TaMoAu (Cmmm)

This crystal was built from Ta2Au (Fmmm) by replacing 50% of the Ta by Mo in an ordered pattern.

Method
Our DFT code relaxed the cell in r2SCAN, with our DFT code's soft PAW datasets, plane waves to 500 eV, Gaussian smearing of 0.1 eV. A copy was also relaxed with the hybrid HSE06 (our DFT code), PBEsol (our DFT code) and the machine-learned potential PET-OMat-S.

Computing times, on virtual CPUs of a shared AMD EPYC server
Method | k-points | One run
r2SCAN (our DFT code) | 10×9×9 | 76 s on 1 CPU
r2SCAN (VASP) | 10×9×9 | not given
PBEsol (our DFT code) | 10×9×9 | 45 s on 1 CPU
rSCAN (VASP) | 10×9×9 | not given
MN15-L (VASP) | 10×9×9 | not given
HSE06 (our DFT code) | 8×7×7 | 36 s on 6 CPUs
PET-OMat-S | n/a | under 1 s on 1 CPU
PBEsol+DMFT (w2dynamics) | 10×8×8 | not given
One run is the wall time to compute the 6-atom cell from scratch, at fixed geometry with those k-points, plus any analysis of its bands, orbitals and charges, which differs between methods. DMFT's k-points and times are for primitive cells, which can have fewer atoms, and one run covers its bands and all the iterations of its loop.

HSE06 tends to make a metal's bands too wide and its moments too large, so a GGA is often nearer to measurement. The density of states is a broadened average over interpolated bands, and can be 20% or more from the value at the Fermi level itself.

Structure
The crystal is orthorhombic (Cmmm). Its primitive cell in extended XYZ format, in Å:
6
Lattice="-3.3917 0 0 0 4.329 0 0 -2.1645 -6.8525" pbc="T T T"
Mo -1.696 0 -2.28
Mo -1.696 2.164 -4.572
Ta 0 2.164 -2.317
Ta 0 0 -4.536
Au 0 0 0
Au -1.696 2.164 0

Properties
Property | r2SCAN | HSE06 | PBEsol | PET-OMat-S
Formation energy (eV/atom) | −0.045 | −0.043 | −0.055 | −0.041
Volume per atom (Å³) | 16.77 | 16.68 | 16.44 | 16.99
Bulk modulus (GPa) | n/a | n/a | 230 | 202
Density of states within 0.4 eV of E_F (states/eV per atom) | 0.62 | 0.46 | 0.66 | n/a
Shear modulus (GPa) | n/a | n/a | 63 | 59
Debye temperature from elasticity (K) | n/a | n/a | 263 | 255

It has no band gap in r2SCAN. It has none in HSE06 either. The force field EAM has no result, as it relaxes the crystal to another structure. Dynamical mean-field theory (PBEsol+DMFT in w2dynamics; U = 3.2 eV and J = 0.53 eV on Mo d) describes the paramagnet at 600 K. Such results depend on U and J. The paramagnet is a Fermi liquid. It has a mass enhancement of 1.1 and no large unscreened d moment.

Stability
At 0 K, r2SCAN finds no imaginary vibration at the zone centre.